Relaxed structures: CaCoGa4

In CaCoGa4, one Co atom in 4 was replaced by Al, Ni or Ir. All runs used one cell of 24 atoms, in which the atoms and the lattice relaxed.

CaCoGa4 (P21/m), relaxed in r2SCAN+rVV10:
{"group": "P2_1/m", "cell": {"a": 4.04, "b": 6.481, "c": 7.994, "beta": 104.61}, "sites": [["Ca", "2e", 0.3796, 0.25, 0.7586], ["Co", "2e", 0.2766, 0.75, 0.553], ["Ga", "2a", 0, 0, 0], ["Ga", "2e", 0.4257, 0.75, 0.8524], ["Ga", "4f", 0.1886, 0.0515, 0.3777]]}

CaCoGa4 (P21/m), relaxed in HISS:
{"group": "P2_1/m", "cell": {"a": 4.025, "b": 6.518, "c": 8.031, "beta": 104.5}, "sites": [["Ca", "2e", 0.3783, 0.75, 0.7573], ["Co", "2e", 0.2756, 0.25, 0.5513], ["Ga", "2a", 0, 0, 0], ["Ga", "2e", 0.4243, 0.25, 0.8464], ["Ga", "4f", 0.191, 0.5524, 0.3815]]}

CaCoGa4 (P21/m), relaxed in HSE06:
{"group": "P2_1/m", "cell": {"a": 4.05, "b": 6.552, "c": 8.071, "beta": 104.53}, "sites": [["Ca", "2e", 0.3792, 0.25, 0.7576], ["Co", "2e", 0.276, 0.75, 0.5519], ["Ga", "2a", 0, 0, 0], ["Ga", "2e", 0.423, 0.75, 0.848], ["Ga", "4f", 0.1901, 0.0518, 0.3807]]}

Al substituting for Co in CaCoGa4 (P21/m), 1 in 4, relaxed in r2SCAN:
24
Lattice="4.1405 0.0022 -6.5799 4.1405 0.0022 6.5799 -2.0743 -7.7626 0" pbc="T T T"
Ga 4.139 -2.954 -3.6
Ga 4.157 -0.004 -3.286
Ga 2.212 -4.871 -3.003
Ga -0.022 -6.786 -1.645
Ga 4.146 -6.658 -1.645
Al -0.002 -4.272 -1.645
Co 4.139 -4.329 -1.645
Ca 2.073 -1.939 -1.645
Ca 6.206 -1.886 -1.645
Ga 2.212 -4.871 -0.287
Ga 6.067 -4.857 -0.29
Ga 6.191 -7.738 0.002
Ga 4.157 -0.004 -0.004
Ga 4.139 -2.954 0.31
Ga -0.004 -2.783 0.467
Ca -0.002 -5.874 1.539
Co 2.067 -3.428 1.646
Co 6.208 -3.425 1.644
Ga 2.072 -1.109 1.609
Ga 6.212 -1.106 1.68
Ca 4.139 -5.872 1.751
Ga 4.137 -2.78 2.823
Ga 2.05 -7.74 3.288
Ga 1.927 -4.859 3.58

Al substituting for Co in CaCoGa4 (P21/m), 1 in 4, relaxed in PBEsol:
24
Lattice="4.1216 0.0016 -6.5315 4.1216 0.0016 6.5315 -2.0638 -7.717 0" pbc="T T T"
Ga 4.121 -2.917 -3.561
Ga 4.143 -0.013 -3.269
Ga 2.2 -4.859 -2.988
Ga -0.004 -6.758 -1.633
Ga 4.121 -6.637 -1.633
Co 4.118 -4.309 -1.633
Al -0.003 -4.246 -1.633
Ca 2.055 -1.938 -1.633
Ca 6.185 -1.888 -1.633
Ga 2.2 -4.859 -0.278
Ga 6.04 -4.846 -0.281
Ga 6.162 -7.687 0.003
Ga 4.143 -0.013 0.003
Ga 4.121 -2.917 0.295
Ga -0.005 -2.753 0.462
Ca -0.001 -5.83 1.527
Co 2.057 -3.405 1.633
Co 6.179 -3.403 1.633
Ga 2.062 -1.085 1.597
Ca 4.12 -5.829 1.739
Ga 6.184 -1.084 1.669
Ga 4.117 -2.751 2.803
Ga 2.04 -7.689 3.262
Ga 1.919 -4.848 3.547

Al substituting for Co in CaCoGa4 (P21/m), 1 in 4, relaxed in r2SCAN+rVV10:
24
Lattice="4.1254 0.0018 -6.5451 4.1254 0.0018 6.5451 -2.0661 -7.7291 0" pbc="T T T"
Ga 4.124 -2.933 -3.578
Ga 4.142 -0.007 -3.274
Ga 2.202 -4.857 -2.988
Ga -0.013 -6.758 -1.636
Ga 4.126 -6.635 -1.636
Al -0.002 -4.251 -1.636
Co 4.123 -4.312 -1.636
Ca 2.065 -1.93 -1.636
Ca 6.184 -1.881 -1.636
Ga 2.202 -4.857 -0.284
Ga 6.046 -4.846 -0.288
Ga 6.169 -7.703 0
Ga 4.142 -0.007 0.001
Ga 4.124 -2.933 0.305
Ga -0.003 -2.764 0.463
Ca -0.001 -5.847 1.534
Co 2.06 -3.414 1.638
Co 6.185 -3.412 1.634
Ga 2.065 -1.1 1.602
Ca 4.124 -5.845 1.739
Ga 6.19 -1.098 1.671
Ga 4.122 -2.762 2.81
Ga 2.044 -7.705 3.272
Ga 1.921 -4.847 3.56

Al substituting for Co in CaCoGa4 (P21/m), 1 in 4, relaxed in HISS:
24
Lattice="4.1268 0.0029 -6.5972 4.1268 0.0029 6.5972 -2.0688 -7.7279 0" pbc="T T T"
Ga 4.125 -2.932 -3.613
Ga 4.143 -0.005 -3.311
Ga 2.217 -4.839 -3.005
Ga -0.027 -6.738 -1.649
Ga 4.135 -6.594 -1.649
Co 4.125 -4.287 -1.649
Al -0.002 -4.225 -1.649
Ca 2.071 -1.935 -1.649
Ca 6.182 -1.882 -1.649
Ga 2.217 -4.839 -0.294
Ga 6.033 -4.826 -0.298
Ga 6.17 -7.711 0.017
Ga 4.143 -0.005 0.012
Ga 4.125 -2.932 0.314
Ga -0.003 -2.79 0.481
Ca -0.004 -5.826 1.542
Co 6.187 -3.431 1.647
Ga 2.062 -1.141 1.609
Co 2.06 -3.434 1.651
Ga 6.189 -1.138 1.69
Ca 4.123 -5.823 1.756
Ga 4.124 -2.787 2.817
Ga 2.043 -7.714 3.281
Ga 1.906 -4.829 3.596

Al substituting for Co in CaCoGa4 (P21/m), 1 in 4, relaxed in HSE06:
24
Lattice="4.1519 0.0031 -6.6251 4.1519 0.0031 6.6251 -2.0818 -7.7761 0" pbc="T T T"
Ga 4.151 -2.951 -3.621
Ga 4.171 -0.006 -3.32
Ga 2.227 -4.871 -3.023
Ga -0.027 -6.786 -1.656
Ga 4.158 -6.645 -1.656
Al -0.002 -4.26 -1.656
Co 4.15 -4.321 -1.656
Ca 2.076 -1.948 -1.656
Ca 6.225 -1.894 -1.656
Ga 2.227 -4.871 -0.29
Ga 6.073 -4.857 -0.293
Ga 6.205 -7.755 0.018
Ga 4.171 -0.006 0.008
Ga 4.151 -2.951 0.308
Ga -0.005 -2.806 0.481
Ca -0.003 -5.867 1.547
Ga 2.075 -1.135 1.616
Co 2.072 -3.447 1.657
Co 6.224 -3.444 1.655
Ga 6.227 -1.132 1.696
Ca 4.149 -5.864 1.765
Ga 4.147 -2.803 2.832
Ga 2.053 -7.758 3.294
Ga 1.922 -4.86 3.606

Ni substituting for Co in CaCoGa4 (P21/m), 1 in 4, relaxed in r2SCAN:
24
Lattice="4.0666 0.0005 -6.506 4.0666 0.0005 6.506 -2.0342 -7.7592 0" pbc="T T T"
Ga 4.064 -2.939 -3.581
Ga 2.028 -7.757 -3.247
Ga 2.051 -4.821 -2.923
Ga -0.006 -6.624 -1.627
Ga 4.072 -6.62 -1.627
Ni 0.001 -4.29 -1.627
Co 4.065 -4.301 -1.627
Ca 2.034 -1.878 -1.627
Ca 6.099 -1.873 -1.627
Ga 2.051 -4.821 -0.33
Ga 6.081 -4.827 -0.334
Ga 2.028 -7.757 -0.006
Ga 4.064 -2.939 0.328
Ga 0.002 -2.922 0.353
Ca -0.001 -5.888 1.619
Ca 4.066 -5.887 1.634
Co 2.032 -3.461 1.632
Co 6.099 -3.46 1.621
Ga 2.034 -1.142 1.618
Ga 6.1 -1.141 1.635
Ga 4.068 -2.922 2.9
Ga 4.07 0.001 3.262
Ga 2.015 -4.828 3.587
Ga 4.07 0.001 6.497

Ni substituting for Co in CaCoGa4 (P21/m), 1 in 4, relaxed in PBEsol:
24
Lattice="4.0449 0.0006 -6.4692 4.0449 0.0006 6.4692 -2.0236 -7.704 0" pbc="T T T"
Ga 4.042 -2.9 -3.555
Ga 4.042 0.001 -3.23
Ga 2.04 -4.804 -2.911
Ga -0.005 -6.592 -1.617
Ga 4.049 -6.589 -1.617
Ni 0.001 -4.26 -1.617
Co 4.044 -4.271 -1.617
Ca 2.022 -1.874 -1.617
Ca 6.068 -1.871 -1.617
Ga 2.04 -4.804 -0.323
Ga 6.049 -4.809 -0.327
Ga 0.003 0 -0.006
Ga 4.042 0.001 -0.004
Ga 0.002 -2.886 0.345
Ga 4.042 -2.9 0.321
Ca -0.001 -5.835 1.609
Ca 4.044 -5.835 1.626
Co 2.021 -3.435 1.623
Co 6.066 -3.435 1.612
Ga 2.023 -1.117 1.611
Ga 6.068 -1.117 1.624
Ga 4.046 -2.886 2.89
Ga 4.048 0 3.24
Ga 2.004 -4.809 3.561

Ni substituting for Co in CaCoGa4 (P21/m), 1 in 4, relaxed in r2SCAN+rVV10:
24
Lattice="4.0516 0.0005 -6.4738 4.0516 0.0005 6.4738 -2.0266 -7.7224 0" pbc="T T T"
Ga 4.048 -2.916 -3.562
Ga 2.021 -7.721 -3.232
Ga 2.043 -4.807 -2.91
Ga -0.005 -6.597 -1.618
Ga 4.057 -6.595 -1.618
Ni 0.001 -4.269 -1.618
Co 4.051 -4.28 -1.618
Ca 2.027 -1.871 -1.618
Ca 6.076 -1.868 -1.618
Ga 2.043 -4.807 -0.327
Ga 6.059 -4.813 -0.331
Ga 2.021 -7.721 -0.005
Ga 0.002 -2.9 0.348
Ga 4.048 -2.916 0.325
Ca -0.001 -5.857 1.611
Ca 4.051 -5.857 1.626
Co 2.025 -3.446 1.624
Co 6.076 -3.445 1.612
Ga 2.026 -1.131 1.611
Ga 6.078 -1.131 1.626
Ga 4.053 -2.899 2.889
Ga 4.055 0 3.244
Ga 2.008 -4.814 3.568
Ga 4.055 0 6.466

Ni substituting for Co in CaCoGa4 (P21/m), 1 in 4, relaxed in HISS:
24
Lattice="4.0417 -0.0005 -6.51 4.0417 -0.0005 6.51 -2.0199 -7.7543 0" pbc="T T T"
Ga 4.041 -2.953 -3.585
Ga 2.016 -7.749 -3.246
Ga 2.047 -4.81 -2.923
Ga -0.012 -6.587 -1.628
Ga 4.055 -6.581 -1.628
Ni 0 -4.269 -1.628
Co 4.042 -4.285 -1.628
Ca 2.026 -1.889 -1.628
Ca 6.06 -1.882 -1.628
Ga 2.047 -4.81 -0.332
Ga 6.036 -4.815 -0.335
Ga 2.016 -7.749 -0.009
Ga 0.005 -0.001 -0.009
Ga 4.041 -2.953 0.33
Ga 0.004 -2.933 0.364
Ca -0.001 -5.871 1.616
Ca 4.041 -5.872 1.639
Co 2.022 -3.474 1.632
Co 6.063 -3.474 1.623
Ga 2.021 -1.179 1.615
Ga 6.063 -1.18 1.64
Ga 4.045 -2.933 2.891
Ga 4.047 -0.001 3.264
Ga 1.995 -4.815 3.59

Ni substituting for Co in CaCoGa4 (P21/m), 1 in 4, relaxed in HSE06:
24
Lattice="4.066 -0.0003 -6.5442 4.066 -0.0003 6.5442 -2.0325 -7.7943 0" pbc="T T T"
Ga 4.065 -2.964 -3.601
Ga 2.029 -7.792 -3.266
Ga 2.057 -4.836 -2.941
Ga -0.007 -6.63 -1.636
Ga 4.075 -6.625 -1.636
Ni 0.001 -4.296 -1.636
Co 4.066 -4.311 -1.636
Ca 2.037 -1.895 -1.636
Ca 6.097 -1.889 -1.636
Ga 2.057 -4.836 -0.331
Ga 6.074 -4.842 -0.334
Ga 2.029 -7.792 -0.006
Ga 4.065 -2.964 0.329
Ga 0.003 -2.945 0.361
Ca -0.001 -5.905 1.625
Ca 4.065 -5.906 1.647
Co 2.033 -3.487 1.642
Co 6.099 -3.487 1.631
Ga 2.033 -1.174 1.625
Ga 6.1 -1.174 1.647
Ga 4.069 -2.945 2.912
Ga 4.07 0 3.281
Ga 2.008 -4.842 3.606
Ga 4.07 0 6.535

Ir substituting for Co in CaCoGa4 (P21/m), 1 in 4, relaxed in r2SCAN:
24
Lattice="4.0921 -0.0011 -6.5514 4.0921 -0.0011 6.5514 -2.044 -7.7897 0" pbc="T T T"
Ga 4.104 -2.956 -3.609
Ga 2.062 -7.789 -3.295
Ga 2.124 -4.879 -2.968
Ga 0.007 -6.779 -1.638
Ga 4.101 -6.634 -1.638
Ir 0.002 -4.33 -1.638
Co 4.095 -4.306 -1.638
Ca 2.058 -1.926 -1.638
Ca 6.128 -1.874 -1.638
Ga 2.124 -4.879 -0.308
Ga 6.066 -4.838 -0.303
Ga 2.062 -7.789 0.02
Ga 6.126 -7.789 0.002
Ga 4.104 -2.956 0.333
Ga -0.014 -2.864 0.391
Ca 0.001 -5.897 1.577
Co 2.044 -3.464 1.616
Ga 6.134 -1.141 1.625
Ca 4.093 -5.898 1.699
Co 6.136 -3.466 1.66
Ga 2.042 -1.139 1.651
Ga 4.078 -2.865 2.885
Ga 2.034 -7.787 3.273
Ga 1.974 -4.837 3.578

Ir substituting for Co in CaCoGa4 (P21/m), 1 in 4, relaxed in PBEsol:
24
Lattice="4.0697 -0.0008 -6.5147 4.0697 -0.0008 6.5147 -2.0334 -7.7374 0" pbc="T T T"
Ga 4.08 -2.918 -3.581
Ga 4.084 -0.002 -3.272
Ga 2.111 -4.862 -2.957
Ga 0.009 -6.743 -1.629
Ga 4.073 -6.608 -1.629
Ir 0.002 -4.296 -1.629
Co 4.072 -4.279 -1.629
Ca 2.045 -1.921 -1.629
Ca 6.097 -1.874 -1.629
Ga 2.111 -4.862 -0.3
Ga 6.032 -4.829 -0.295
Ga 6.092 -7.73 0
Ga 4.084 -0.002 0.014
Ga 4.08 -2.918 0.324
Ga -0.013 -2.829 0.387
Ca 0.001 -5.848 1.568
Co 2.033 -3.44 1.609
Co 6.103 -3.441 1.648
Ga 2.033 -1.114 1.635
Ga 6.102 -1.115 1.622
Ca 4.07 -5.849 1.69
Ga 4.057 -2.829 2.87
Ga 2.022 -7.729 3.258
Ga 1.962 -4.828 3.552

Ir substituting for Co in CaCoGa4 (P21/m), 1 in 4, relaxed in r2SCAN+rVV10:
24
Lattice="4.0774 -0.0013 -6.5185 4.0774 -0.0013 6.5185 -2.0363 -7.7544 0" pbc="T T T"
Ga 4.09 -2.935 -3.589
Ga 2.055 -7.754 -3.275
Ga 2.118 -4.869 -2.954
Ga 0.006 -6.753 -1.63
Ga 4.089 -6.61 -1.63
Ir 0.003 -4.309 -1.63
Co 4.08 -4.286 -1.63
Ca 2.051 -1.92 -1.63
Ca 6.106 -1.868 -1.63
Ga 2.118 -4.869 -0.305
Ga 6.044 -4.826 -0.299
Ga 2.055 -7.754 0.016
Ga 6.105 -7.752 0.001
Ga 4.09 -2.935 0.329
Ga -0.015 -2.841 0.389
Ca 0.002 -5.869 1.568
Co 2.037 -3.45 1.606
Ga 2.035 -1.129 1.642
Ga 6.113 -1.13 1.618
Ca 4.079 -5.87 1.692
Co 6.114 -3.451 1.653
Ga 4.062 -2.842 2.871
Ga 2.027 -7.75 3.258
Ga 1.966 -4.825 3.558

Ir substituting for Co in CaCoGa4 (P21/m), 1 in 4, relaxed in HISS:
24
Lattice="4.0684 -0.0026 -6.5524 4.0684 -0.0026 6.5524 -2.0292 -7.7963 0" pbc="T T T"
Ga 4.081 -2.977 -3.615
Ga 2.057 -7.794 -3.301
Ga 2.116 -4.869 -2.965
Ga 0.01 -6.753 -1.638
Ga 4.085 -6.601 -1.638
Ir 0.006 -4.32 -1.638
Co 4.074 -4.297 -1.638
Ca 2.049 -1.932 -1.638
Ca 6.091 -1.888 -1.638
Ga 2.116 -4.869 -0.311
Ga 6.032 -4.826 -0.305
Ga 2.057 -7.794 0.025
Ga 6.089 -7.8 0.011
Ga 4.081 -2.977 0.339
Ga -0.014 -2.89 0.399
Ca 0.004 -5.889 1.578
Co 2.033 -3.48 1.616
Ga 6.095 -1.184 1.619
Ca 4.073 -5.892 1.698
Co 6.101 -3.483 1.661
Ga 2.026 -1.182 1.657
Ga 4.054 -2.893 2.878
Ga 2.021 -7.798 3.266
Ga 1.964 -4.824 3.582

Ir substituting for Co in CaCoGa4 (P21/m), 1 in 4, relaxed in HSE06:
24
Lattice="4.0884 -0.0019 -6.5915 4.0884 -0.0019 6.5915 -2.0406 -7.8296 0" pbc="T T T"
Ga 4.1 -2.981 -3.631
Ga 2.065 -7.829 -3.316
Ga 2.122 -4.889 -2.985
Ga 0.007 -6.787 -1.648
Ga 4.101 -6.641 -1.648
Ir 0.003 -4.341 -1.648
Co 4.093 -4.319 -1.648
Ca 2.056 -1.938 -1.648
Ca 6.124 -1.893 -1.648
Ga 2.122 -4.889 -0.31
Ga 6.062 -4.854 -0.304
Ga 2.065 -7.829 0.02
Ga 6.118 -7.831 0.01
Ga 4.1 -2.981 0.335
Ga -0.012 -2.901 0.397
Ca 0.003 -5.918 1.59
Co 2.043 -3.492 1.628
Ga 6.127 -1.177 1.637
Ca 4.091 -5.92 1.706
Co 6.132 -3.494 1.668
Ga 2.039 -1.175 1.659
Ga 4.076 -2.903 2.899
Ga 2.03 -7.829 3.286
Ga 1.974 -4.852 3.6
